Relaxed structures: Ta3NbW4

One point defect at a time was put into Ta3NbW4: Ta vacancy (site 1 of 2); Nb-on-Ta antisite (site 1 of 2); Ta vacancy (site 2 of 2). The perfect cell has 32 atoms. Its lattice was held, and the atoms relaxed.

Ta3NbW4 (Pmmm), relaxed in r2SCAN:
{"group": "Pmmm", "cell": {"a": 3.226, "b": 4.565, "c": 9.127}, "sites": [["Nb", "1c", 0, 0, 0.5], ["Ta", "1a", 0, 0, 0], ["Ta", "2r", 0, 0.5, 0.2492], ["W", "1f", 0.5, 0.5, 0], ["W", "1h", 0.5, 0.5, 0.5], ["W", "2s", 0.5, 0, 0.2503]]}

Ta3NbW4 (Pmmm), relaxed in PBEsol:
{"group": "Pmmm", "cell": {"a": 3.203, "b": 4.538, "c": 9.076}, "sites": [["Nb", "1c", 0, 0, 0.5], ["Ta", "1a", 0, 0, 0], ["Ta", "2r", 0, 0.5, 0.2494], ["W", "1f", 0.5, 0.5, 0], ["W", "1h", 0.5, 0.5, 0.5], ["W", "2s", 0.5, 0, 0.2505]]}

A neutral Ta vacancy (site 1 of 2) in Ta3NbW4 (Pmmm), 32-atom cell, relaxed in r2SCAN:
{"group": "Fmmm", "cell": {"a": 9.13, "b": 12.902, "c": 18.253}, "sites": [["Nb", "8c", 0, 0.25, 0.25], ["Nb", "8i", 0, 0, 0.2494], ["Ta", "4b", 0, 0, 0.5], ["Ta", "8h", 0, 0.2498, 0.5], ["Ta", "16j", 0.25, 0.25, 0.1237], ["Ta", "16n", 0.2495, 0, 0.3755], ["W", "16k", 0.25, 0.1255, 0.25], ["W", "16m", 0, 0.1222, 0.1218], ["W", "16m", 0, 0.1258, 0.3756], ["W", "16o", 0.2434, 0.1227, 0]]}

A neutral Ta vacancy (site 1 of 2) in Ta3NbW4 (Pmmm), 32-atom cell, relaxed in PBEsol:
{"group": "Fmmm", "cell": {"a": 9.077, "b": 12.811, "c": 18.152}, "sites": [["Nb", "8c", 0, 0.25, 0.25], ["Nb", "8i", 0, 0, 0.2494], ["Ta", "4b", 0, 0, 0.5], ["Ta", "8h", 0, 0.2499, 0.5], ["Ta", "16j", 0.25, 0.25, 0.1238], ["Ta", "16n", 0.2499, 0, 0.3754], ["W", "16k", 0.25, 0.1254, 0.25], ["W", "16m", 0, 0.1225, 0.1223], ["W", "16m", 0, 0.1257, 0.3755], ["W", "16o", 0.2441, 0.1229, 0]]}

A neutral Nb-on-Ta antisite (site 1 of 2) in Ta3NbW4 (Pmmm), 32-atom cell, relaxed in r2SCAN:
{"group": "Fmmm", "cell": {"a": 9.13, "b": 12.902, "c": 18.253}, "sites": [["Nb", "4a", 0, 0, 0], ["Nb", "8c", 0, 0.25, 0.25], ["Nb", "8i", 0, 0, 0.2499], ["Ta", "4b", 0, 0, 0.5], ["Ta", "8h", 0, 0.2494, 0.5], ["Ta", "16j", 0.25, 0.25, 0.1246], ["Ta", "16n", 0.2495, 0, 0.3752], ["W", "16k", 0.25, 0.1251, 0.25], ["W", "16m", 0, 0.1249, 0.125], ["W", "16m", 0, 0.125, 0.3748], ["W", "16o", 0.2497, 0.1249, 0]]}

A neutral Nb-on-Ta antisite (site 1 of 2) in Ta3NbW4 (Pmmm), 32-atom cell, relaxed in PBEsol:
{"group": "Fmmm", "cell": {"a": 9.077, "b": 12.811, "c": 18.152}, "sites": [["Nb", "4a", 0, 0, 0], ["Nb", "8c", 0, 0.25, 0.25], ["Nb", "8i", 0, 0, 0.2499], ["Ta", "4b", 0, 0, 0.5], ["Ta", "8h", 0, 0.2495, 0.5], ["Ta", "16j", 0.25, 0.25, 0.1247], ["Ta", "16n", 0.2496, 0, 0.3751], ["W", "16k", 0.25, 0.1251, 0.25], ["W", "16m", 0, 0.1249, 0.1251], ["W", "16m", 0, 0.125, 0.3747], ["W", "16o", 0.2496, 0.1249, 0]]}

A neutral Ta vacancy (site 2 of 2) in Ta3NbW4 (Pmmm), 32-atom cell, relaxed in r2SCAN:
{"group": "Fmm2", "cell": {"a": 9.13, "b": 12.902, "c": 18.253}, "sites": [["Nb", "8b", 0.25, 0.25, 0.4991], ["Nb", "8d", 0.2498, 0, 0.4997], ["Ta", "4a", 0, 0, 0.1249], ["Ta", "4a", 0, 0, 0.3745], ["Ta", "4a", 0, 0, 0.6259], ["Ta", "8b", 0.25, 0.25, 0.2509], ["Ta", "8c", 0, 0.2496, 0.3747], ["Ta", "8c", 0, 0.25, 0.6254], ["Ta", "8d", 0.2494, 0, 0.2501], ["W", "8c", 0, 0.122, 0.7535], ["W", "8c", 0, 0.1222, 0.9968], ["W", "8c", 0, 0.1257, 0.4992], ["W", "8c", 0, 0.1258, 0.2507], ["W", "16e", 0.2434, 0.1228, 0.8751], ["W", "16e", 0.2499, 0.1254, 0.6248]]}

A neutral Ta vacancy (site 2 of 2) in Ta3NbW4 (Pmmm), 32-atom cell, relaxed in PBEsol:
{"group": "Fmm2", "cell": {"a": 9.077, "b": 12.811, "c": 18.152}, "sites": [["Nb", "8b", 0.25, 0.25, 0.4991], ["Nb", "8d", 0.2499, 0, 0.9997], ["Ta", "4a", 0, 0, 0.1247], ["Ta", "4a", 0, 0, 0.3747], ["Ta", "4a", 0, 0, 0.6259], ["Ta", "8b", 0.25, 0.25, 0.2509], ["Ta", "8c", 0, 0.2497, 0.3747], ["Ta", "8c", 0, 0.25, 0.6253], ["Ta", "8d", 0.2497, 0, 0.2501], ["W", "8c", 0, 0.1223, 0.7531], ["W", "8c", 0, 0.1225, 0.9972], ["W", "8c", 0, 0.1257, 0.4993], ["W", "8c", 0, 0.1257, 0.2506], ["W", "16e", 0.244, 0.1229, 0.8752], ["W", "16e", 0.25, 0.1254, 0.6248]]}
